Relaxed structures: Fe4Co3Pd

In Fe4Co3Pd, one Co atom in 12 (next to 4 Co and 8 Fe) was replaced by Ni, Ru or Rh. All runs used one cell of 32 atoms, in which the atoms and the lattice relaxed.

Fe4Co3Pd (started in I4/mmm), spin-polarized, relaxed in r2SCAN (doubtful: it relaxed to a cell whose proportions differ from the given one's by over 8%):
{"group": "C2/m", "cell": {"a": 5.733, "b": 5.735, "c": 6.552, "beta": 115.92}, "sites": [["Co", "2b", 0, 0.5, 0], ["Co", "4i", 0.2493, 0.5, 0.4987], ["Fe", "8j", 0.1185, 0.25, 0.7369], ["Pd", "2a", 0, 0, 0]]}

Ni substituting for Co (next to 4 Co and 8 Fe) in Fe4Co3Pd (I4/mmm), 1 in 12, spin-polarized, relaxed in PBEsol:
32
Lattice="-1.8993 -1.8993 6.4099 7.601 -0.0029 0.0003 -0.0029 7.601 0.0003" pbc="T T T"
Pd 0.007 -0.007 0.023
Co 1.904 1.895 0.02
Pd 3.792 3.806 0.024
Co 1.902 5.704 0.023
Co 5.694 5.703 0.02
Fe 1.912 0.006 1.716
Fe 5.688 0.023 1.687
Fe -0.025 1.912 1.683
Fe 3.825 1.886 1.687
Fe 1.888 3.793 1.714
Fe 5.711 3.774 1.684
Fe -0.009 5.69 1.714
Fe 3.805 5.711 1.716
Co -0.024 0.024 3.202
Co 1.9 1.9 3.167
Co -0.026 3.776 3.223
Co 3.823 3.775 3.202
Co 1.898 5.7 3.182
Co 5.699 5.699 3.168
Co 3.824 0.022 3.251
Ni 5.699 1.897 3.251
Fe 1.883 0.004 4.695
Fe 5.721 -0.034 4.726
Fe 0.032 1.901 4.723
Fe 3.768 1.919 4.726
Fe 1.897 3.795 4.693
Fe 5.7 3.831 4.723
Fe -0.007 5.699 4.693
Fe 3.803 5.682 4.695
Co 3.798 -0.004 6.352
Pd -1.893 1.909 6.384
Pd 1.892 5.694 6.391

Ni substituting for Co (next to 4 Co and 8 Fe) in Fe4Co3Pd (I4/mmm), 1 in 12, spin-polarized, relaxed in r2SCAN (doubtful: it relaxed to a cell whose proportions differ from the given one's by over 8%):
32
Lattice="-2.0021 -2.0021 6.0381 8.0104 -0.0046 -0.0008 -0.0046 8.0104 -0.0008" pbc="T T T"
Co 1.996 2.004 0.009
Pd 0.005 4.013 0.047
Co 6.007 5.999 0.008
Pd 0.001 -0.006 0.095
Pd 3.997 4.004 0.094
Fe 2.072 -0.023 1.592
Fe 5.931 -0.021 1.562
Fe 3.987 1.924 1.562
Fe 0.019 2.006 1.585
Fe 2 4.026 1.617
Fe 6.009 4.022 1.584
Fe 0.018 6.007 1.617
Fe 3.98 6.075 1.591
Ni 6.007 2 2.881
Co -0.016 0.015 3.013
Co 2.006 1.997 2.98
Co -0.014 3.994 3.039
Co 4.018 3.987 3.012
Co 2.001 6.009 3.039
Co 6 6.008 2.979
Co 4.017 0.01 3.088
Fe 1.984 0.062 4.444
Fe 2.006 3.935 4.437
Fe -0.072 6.013 4.437
Fe 4.065 5.987 4.443
Fe 6.021 0.005 4.469
Fe -0.007 2.001 4.462
Fe 4.013 2.013 4.469
Fe 6.004 3.996 4.461
Pd 1.993 6 5.877
Co 4.008 0 6.027
Co -0.006 4.002 6.033

Ru substituting for Co (next to 4 Co and 8 Fe) in Fe4Co3Pd (I4/mmm), 1 in 12, spin-polarized, relaxed in PBEsol:
32
Lattice="-1.9541 -1.9541 6.1158 7.8372 -0.0184 0.0008 -0.0184 7.8372 0.0008" pbc="T T T"
Co 5.871 1.943 0.005
Co 1.958 1.951 0.03
Co 5.861 5.868 0.031
Pd 0.005 -0.004 0.137
Pd 3.906 3.915 0.138
Fe 2.022 -0.066 1.631
Fe 5.807 -0.041 1.594
Fe 3.886 1.879 1.594
Fe 0.026 2.043 1.591
Fe 5.952 3.935 1.592
Fe 1.876 3.974 1.625
Fe 0.046 5.803 1.625
Fe 3.844 5.932 1.632
Co 0.005 -0.004 3.005
Co 1.957 1.953 2.959
Co 3.905 3.914 3.006
Co 5.862 5.867 2.96
Ru 5.874 1.946 3.083
Co 1.946 5.874 3.146
Co 3.912 -0.016 3.158
Co -0.002 3.926 3.16
Fe 5.902 -0.119 4.518
Fe 1.934 0.057 4.504
Fe 0.108 1.922 4.508
Fe 3.809 1.974 4.518
Fe 1.99 3.847 4.492
Fe 5.831 4.017 4.509
Fe 3.967 5.844 4.505
Fe -0.08 5.918 4.492
Pd 5.882 1.955 5.966
Pd 1.935 5.863 6
Co -0.006 3.922 6.05

Ru substituting for Co (next to 4 Co and 8 Fe) in Fe4Co3Pd (I4/mmm), 1 in 12, spin-polarized, relaxed in r2SCAN:
32
Lattice="-2.0247 -2.0247 5.9653 8.1016 -0.009 -0.002 -0.009 8.1016 -0.002" pbc="T T T"
Pd 0.004 -0.004 0.128
Pd 4.042 4.05 0.126
Fe 6.022 -0.037 1.537
Fe 4.018 1.967 1.537
Fe 0.028 2.074 1.543
Fe 6.12 4.074 1.541
Fe 2.076 -0.023 1.57
Fe 1.975 4.068 1.574
Fe 0.012 6.03 1.574
Fe 4.023 6.123 1.568
Co 2.024 2.021 2.934
Co 6.068 6.07 2.932
Co 0.005 -0.006 2.976
Co 4.044 -0.011 3.024
Ru 6.073 2.018 2.979
Co 0 4.056 3.019
Co 4.04 4.051 2.974
Co 2.018 6.073 2.991
Fe 6.083 -0.086 4.419
Fe 2.015 0.045 4.395
Fe 0.077 2.014 4.418
Fe 3.97 2.028 4.419
Fe 2.031 3.997 4.393
Fe 6.06 4.123 4.416
Fe -0.059 6.087 4.393
Fe 4.091 6.061 4.393
Pd 2.012 6.068 5.84
Pd 6.078 2.023 5.858
Co 0 -0.004 5.961
Co 4.047 -0.008 5.957
Co 4.043 4.046 5.959
Co -0.004 4.051 5.961

Rh substituting for Co (next to 4 Co and 8 Fe) in Fe4Co3Pd (I4/mmm), 1 in 12, spin-polarized, relaxed in PBEsol:
32
Lattice="-1.9401 -1.9401 6.1966 7.7827 -0.0239 -0.0005 -0.0239 7.7827 -0.0005" pbc="T T T"
Co 1.944 1.935 0.046
Co 5.814 5.824 0.046
Pd 0.004 -0.004 0.141
Pd 3.876 3.884 0.141
Fe 5.76 -0.051 1.607
Fe 3.852 1.857 1.607
Fe 0.03 2.038 1.604
Fe 5.917 3.91 1.603
Fe 2.006 -0.08 1.657
Fe 1.858 3.956 1.65
Fe 0.052 5.761 1.65
Fe 3.8 5.886 1.656
Co -0.002 0.002 3.029
Co 1.943 1.936 2.992
Co 3.881 3.877 3.029
Co 5.815 5.822 2.992
Rh 5.832 1.929 3.133
Co 3.89 -0.013 3.2
Co -0.011 3.892 3.207
Co 1.926 5.83 3.203
Fe 1.981 3.815 4.545
Fe -0.089 5.884 4.545
Fe 5.865 -0.133 4.584
Fe 1.917 0.055 4.56
Fe 0.119 1.897 4.572
Fe 3.77 1.962 4.584
Fe 5.777 3.998 4.571
Fe 3.934 5.796 4.559
Pd 5.845 1.942 6.041
Co -0.009 3.894 6.111
Pd 1.913 5.816 6.078
Co 3.888 -0.015 6.188

Rh substituting for Co (next to 4 Co and 8 Fe) in Fe4Co3Pd (I4/mmm), 1 in 12, spin-polarized, relaxed in r2SCAN:
32
Lattice="-2.0215 -2.0215 5.9932 8.0872 -0.0107 -0.0029 -0.0107 8.0872 -0.0029" pbc="T T T"
Pd 0.002 -0.002 0.143
Pd 4.036 4.04 0.14
Fe 6.006 -0.049 1.541
Fe 4 1.957 1.541
Fe 0.037 2.085 1.544
Fe 6.123 4.076 1.541
Fe 2.074 -0.028 1.58
Fe 1.959 4.064 1.58
Fe 0.015 6.008 1.58
Fe 4.01 6.112 1.577
Co 2.019 2.017 2.942
Co 6.055 6.057 2.939
Co 0 -0.003 2.991
Co 4.039 -0.01 3.044
Rh 6.062 2.013 2.985
Co -0.003 4.046 3.045
Co 4.035 4.039 2.988
Co 2.012 6.061 3.007
Fe 6.071 -0.099 4.442
Fe 2.01 0.046 4.414
Fe 0.089 2.008 4.442
Fe 3.95 2.022 4.442
Fe 2.029 3.985 4.412
Fe 6.047 4.127 4.439
Fe 4.084 6.048 4.412
Fe -0.064 6.078 4.412
Pd 6.067 2.018 5.853
Pd 2.006 6.055 5.86
Co -0.001 -0.004 5.991
Co 4.04 -0.009 5.986
Co -0.006 4.043 5.985
Co 4.034 4.038 5.988
